Tetragonal MoVCu2Ge4 from first principles

MoVCu2Ge4 was derived from NbVCu2Ge4 (P4mm) by replacing Nb by Mo.

The geometry is from PBEsol (our DFT code, 420 eV cutoff) under symmetry constraints. Values from the machine-learned potential PET-OMAD-S follow a separate relaxation.

Computing times, on virtual CPUs of a shared AMD EPYC server
Method | k-points | One run
PBEsol (our DFT code) | 10×10×4 | 56 s on 1 CPU
r2SCAN (our DFT code) | 10×10×4 | 80 s on 1 CPU
OFR2 (VASP) | 10×10×4 | not given
HSE12 (our DFT code) | 8×8×3 | 72 s on 4 CPUs
HSE06 (our DFT code) | 8×8×3 | 70 s on 4 CPUs
PET-OMAD-S | n/a | under 1 s on 1 CPU
One run is the wall time to compute the 8-atom cell from scratch, at fixed geometry with those k-points, plus any analysis of its bands, orbitals and charges, which differs between methods.

The resistivity is only the part that phonons cause in a perfect, ordered crystal, by the Boltzmann equation with harmonic phonons and no thermal expansion. In tests, half of 74 compounds measured 1.1 to 2 times r2SCAN's value, or 1.2 to 2.1 times PBEsol's, in part from their defects. A quarter measured more, carbides often several times as much, and a few about a third less than was computed. With a mean free path under about 3 nm a real metal's resistivity begins to saturate. That is left out, and may be why PBEsol puts titanium's and vanadium's about 25% high. Vanadium's is 60% high in r2SCAN, which makes its coupling too strong. The mean over directions is the inverse of the mean conductivity, and is near a polycrystal's value.

The crystal is tetragonal (P4mm). Its primitive cell in POSCAR format:
MoVCu2Ge4
1.0
3.5913 0 0
0 3.5913 0
0 0 8.674
V Cu Ge Mo
1 2 4 1
Direct
0.5 0.5 0.4489
0.5 0 0.7204
0 0.5 0.7204
0 0 0.5275
0.5 0.5 0.9134
0.5 0 0.2321
0 0.5 0.2321
0 0 0.0052

At 0 K, PBEsol finds no imaginary vibration in a supercell of 256 atoms.

Property | Method and value
Formation energy (eV/atom) | PBEsol gives −0.126, PET-OMAD-S gives −0.154
Volume per atom (Å³) | PBEsol gives 13.98, PET-OMAD-S gives 13.98
Resistivity from phonons at 300 K (mean over directions), in μΩ cm | PBEsol gives 126.6
Bulk modulus (GPa) | PBEsol gives 158, PET-OMAD-S gives 150

It has no band gap in PBEsol, and the states at the Fermi level are mainly V d and Mo d. It has none in HSE12 or HSE06 either. r2SCAN in our DFT code disagrees on the resistivity from phonons at 300 K (mean over directions), giving 78.6 μΩ cm.